Relaxed structures: Pb3Sn2STe4

Films of Pb3Sn2STe4 with (11-20) faces were cut to different thicknesses. Each has the bulk's composition, and bare surfaces. The in-plane lattice was held at the bulk's, and all atoms relaxed.

Pb3Sn2STe4 (R3m), relaxed in PBEsol (VASP):
{"group": "R3m", "cell": {"a": 4.436, "c": 54.238}, "sites": [["Pb", "3a", 0, 0, 0.1033], ["Pb", "3a", 0, 0, 0.6991], ["Pb", "3a", 0, 0, 0.8942], ["S", "3a", 0, 0, 0.1993], ["Sn", "3a", 0, 0, 0.2967], ["Sn", "3a", 0, 0, 0.506], ["Te", "3a", 0, 0, 0.4014], ["Te", "3a", 0, 0, 0.5969], ["Te", "3a", 0, 0, 0.8059], ["Te", "3a", 0, 0, 0.9971]]}

The (11-20) surface of Pb3Sn2STe4 (R3m), 4.4 Å film, relaxed in r2SCAN (VASP):
20
Lattice="18.7239 0.0328 0 -1.0912 7.7037 0 0 0 15.2178" pbc="T T F"
Te 2.864 6.864 6.419
Pb 12.376 3.296 6.548
Te 18.082 3.8 6.511
Te 7.474 2.286 6.555
Sn 8.392 7.689 6.559
Te 14.811 0.847 6.702
Sn 15.86 6.338 6.665
Pb 1.603 1.552 6.798
Pb 5.045 4.612 6.793
S 10.473 5.267 7.157
S 11.018 1.415 8.061
Pb 5.591 0.76 8.425
Pb 1.057 5.404 8.42
Te 14.266 4.699 8.516
Sn 16.406 2.486 8.553
Sn 8.937 3.837 8.659
Te 6.929 6.138 8.663
Pb 11.83 7.148 8.67
Te 17.536 7.652 8.707
Te 3.409 3.012 8.799

The (11-20) surface of Pb3Sn2STe4 (R3m), 4.4 Å film, relaxed in PBEsol (VASP):
20
Lattice="18.2599 0 0 -1.0775 7.6068 0 0 0 15.2178" pbc="T T F"
Te 2.734 6.825 6.315
Te 7.244 2.307 6.443
Te 17.568 3.742 6.407
Te 14.381 0.826 6.536
Pb 12.157 3.169 6.615
Sn 8.243 7.513 6.664
Sn 15.48 6.11 6.775
Pb 1.592 1.502 6.895
Pb 4.953 4.539 6.885
S 10.152 5.304 7.038
S 10.691 1.501 8.179
Pb 5.492 0.736 8.333
Pb 1.053 5.305 8.322
Sn 16.019 2.306 8.443
Sn 8.782 3.709 8.554
Pb 11.618 6.973 8.603
Te 13.842 4.63 8.682
Te 6.705 6.11 8.775
Te 17.029 7.545 8.811
Te 3.273 3.022 8.903

The (11-20) surface of Pb3Sn2STe4 (R3m), 6.7 Å film, relaxed in r2SCAN (VASP):
30
Lattice="18.7239 0.0328 0 -1.0912 7.7037 0 0 0 17.4356" pbc="T T F"
Te 7.522 2.2 6.44
Te 14.898 0.717 6.524
Te -0.519 3.723 6.523
Te 2.974 6.865 6.468
Pb 1.442 1.654 6.592
Pb 12.226 3.232 6.612
Pb 4.937 4.814 6.605
Sn 15.59 6.342 6.601
Sn 9.492 0.331 6.697
S 10.564 5.125 6.852
Pb 5.698 0.754 8.718
S 11.002 1.612 8.718
Sn 16.544 2.321 8.718
Te 3.398 2.994 8.718
Sn 9.054 3.89 8.718
Te 14.229 4.542 8.718
Pb 1.152 5.366 8.718
Te 6.917 6.184 8.718
Pb 11.913 6.899 8.718
Te 17.512 7.612 8.718
S 10.564 5.125 10.583
Sn 9.492 0.331 10.739
Pb 1.442 1.654 10.843
Pb 12.226 3.232 10.824
Pb 4.937 4.814 10.831
Sn 15.59 6.342 10.835
Te 14.898 0.717 10.912
Te -0.519 3.723 10.913
Te 7.522 2.2 10.996
Te 2.974 6.865 10.967

The (11-20) surface of Pb3Sn2STe4 (R3m), 6.7 Å film, relaxed in PBEsol (VASP):
30
Lattice="18.2599 0 0 -1.0775 7.6068 0 0 0 17.4356" pbc="T T F"
Te 14.518 0.68 6.543
Te 7.314 2.183 6.483
Te 17.71 3.699 6.544
Te 2.85 6.793 6.479
Pb 1.443 1.633 6.623
Pb 11.902 3.132 6.569
Pb 4.859 4.764 6.627
Sn 9.327 0.317 6.691
Sn 15.209 6.166 6.657
S 10.255 5.051 6.848
Pb 5.551 0.727 8.718
S 10.734 1.586 8.718
Sn 16.094 2.247 8.718
Te 3.341 2.983 8.718
Sn 8.809 3.801 8.718
Te 13.801 4.411 8.718
Pb 1.106 5.298 8.718
Te 6.782 6.125 8.718
Pb 11.599 6.786 8.718
Te 17.074 7.497 8.718
S 10.255 5.051 10.587
Sn 9.327 0.317 10.745
Pb 1.443 1.633 10.812
Pb 4.859 4.764 10.808
Sn 15.209 6.166 10.779
Te 14.518 0.68 10.892
Pb 11.902 3.132 10.867
Te 17.71 3.699 10.892
Te 7.314 2.183 10.952
Te 2.85 6.793 10.956

The (11-20) surface of Pb3Sn2STe4 (R3m), 8.9 Å film, relaxed in r2SCAN (VASP):
40
Lattice="18.7239 0.0328 0 -1.0912 7.7037 0 0 0 19.6534" pbc="T T F"
Te 2.745 6.995 6.25
Te 17.974 3.9 6.34
Te 14.645 0.852 6.429
Te 7.387 2.439 6.363
Pb 12.514 3.051 6.495
Pb 1.701 1.488 6.614
Pb 5.131 4.547 6.593
Sn 16.008 6.137 6.583
Sn 8.644 7.488 6.631
S 10.35 5.504 6.928
S 10.923 1.594 8.192
Pb 5.666 0.771 8.3
Sn 16.415 2.324 8.326
Pb 1.121 5.411 8.309
Sn 9.041 3.742 8.429
Te 14.191 4.758 8.487
Te 18.562 0.076 8.597
Te 3.307 3.121 8.644
Te 6.74 6.169 8.588
Pb 11.983 7.031 8.582
Te 2.762 6.973 11.01
Te 7.285 2.317 11.065
Pb 12.529 3.179 11.072
Te 18.017 3.928 11.056
Te 14.737 0.906 11.166
Sn 8.495 7.594 11.224
Pb 1.667 1.56 11.344
Sn 15.869 6.176 11.327
Pb 5.121 4.623 11.353
S 10.378 5.446 11.462
S 10.896 1.652 12.726
Sn 9.19 3.636 13.023
Pb 1.155 5.34 13.04
Pb 5.676 0.696 13.06
Sn 16.554 2.286 13.07
Te 14.1 4.704 13.224
Pb 11.969 6.903 13.158
Te 18.52 0.048 13.313
Te 6.841 6.291 13.29
Te 3.291 3.143 13.404

The (11-20) surface of Pb3Sn2STe4 (R3m), 8.9 Å film, relaxed in PBEsol (VASP):
40
Lattice="18.2599 0 0 -1.0775 7.6068 0 0 0 19.6534" pbc="T T F"
Te 2.699 6.874 6.226
Te 17.55 3.789 6.318
Te 14.295 0.767 6.43
Te 7.268 2.373 6.399
Pb 1.608 1.487 6.746
Pb 12.13 2.997 6.706
Pb 4.966 4.505 6.69
Sn 15.558 6.083 6.704
Sn 8.383 7.513 6.794
S 10.103 5.38 6.863
Pb 5.501 0.764 8.294
Sn 15.997 2.259 8.339
Pb 1.07 5.337 8.297
S 10.678 1.514 8.504
Sn 8.801 3.792 8.495
Te 13.886 4.631 8.641
Pb 11.631 6.879 8.586
Te 6.584 6.06 8.712
Te 18.126 0.004 8.766
Te 3.251 3.058 8.768
Te 7.123 2.257 10.941
Te 17.587 3.808 10.887
Te 2.712 6.861 10.885
Te 14.425 0.828 11.012
Pb 12.17 3.075 11.068
S 10.139 5.318 11.149
Sn 8.262 7.595 11.158
Sn 15.458 6.063 11.314
Pb 1.608 1.534 11.356
Pb 4.962 4.568 11.359
S 10.642 1.577 12.791
Sn 16.097 2.28 12.949
Sn 8.922 3.71 12.86
Pb 1.069 5.29 12.907
Pb 11.591 6.8 12.947
Pb 5.504 0.702 12.964
Te 13.756 4.57 13.223
Te 6.729 6.176 13.255
Te 17.011 7.593 13.335
Te 3.238 3.071 13.428
